Monoclinic C2H6Cl2SO from first principles

This crystal was modelled from C2H6Cl2SSe (P21) by replacing Se by O.

We optimised the atoms and lattice with plane-wave HSE06+D3 in VASP, keeping the symmetry. We then ran mBEEF (VASP) on the result. For comparison we relaxed it with r2SCAN+D3(BJ) (our DFT code).

Computing times, on virtual CPUs of a shared AMD EPYC server
Method | k-points | One run
HSE06+D3 (VASP) | 2×2×2 | not given
r2SCAN+D3(BJ) (our DFT code) | 4×3×3 | 71 s on 1 CPU
mBEEF (VASP) | 4×3×3 | not given
HSEsol (VASP) | 2×2×2 | not given
One run is the wall time to compute the 24-atom cell from scratch, at fixed geometry with those k-points, plus any analysis of its bands, orbitals and charges, which differs between methods. Semilocal runs correct the energies, forces and stresses of HSE06+D3 (VASP) for a coarse k-mesh, and a single run's time leaves them out.

An atom moved by 2.3 Å as the cell relaxed, so its bonds may not be those that it was built with. The formation energy's elemental references include diamond-cubic C and the S8 molecule. HSE06+D3 (VASP): In tests on layered crystals, this functional mostly had a layer's own lattice within 1%, but put the layers 2 to 3% too far apart. mBEEF is a meta-GGA that was fitted to molecules, solids and adsorption together. mBEEF typically makes a semiconductor's gap 0.5 eV too narrow. The HSE06+D3 k-mesh is coarse, which can put its gap about 0.1 eV off.

Monoclinic, P21 (No. 4), with a = 5.709 Å, b = 7.300 Å, c = 7.902 Å, β = 101.3°
H 2a (0.074, 0.747, 0.360), 2a (0.215, 0.168, 0.624), 2a (0.155, 0.233, 0.830), 2a (0.306, 0.352, 0.119), 2a (0.373, 0.564, 0.226), 2a (0.161, 0.559, 0.027)
C 2a (0.082, 0.171, 0.706), 2a (0.232, 0.484, 0.145)
S 2a (0.004, 0.441, 0.264)
Cl 2a (0.349, 0.965, 0.132), 2a (0.487, 0.044, 0.380)
O 2a (0.801, 0.352, 0.142)

Property | HSE06+D3 | r2SCAN+D3(BJ) | mBEEF
Band gap (eV) | 3.87 | 2.78 | 3.03
Formation energy (eV/atom) | n/a | −0.312 | n/a
Volume per atom (Å³) | 13.45 | 12.69 | n/a

In HSE06+D3 the gap is direct; the conduction edge is mainly Cl p. The machine-learned potential SevenNet-l3i5+D3(BJ) has no result, as it relaxes the crystal to another structure.

At 0 K, rVV10 in our DFT code finds no imaginary vibration at the zone centre.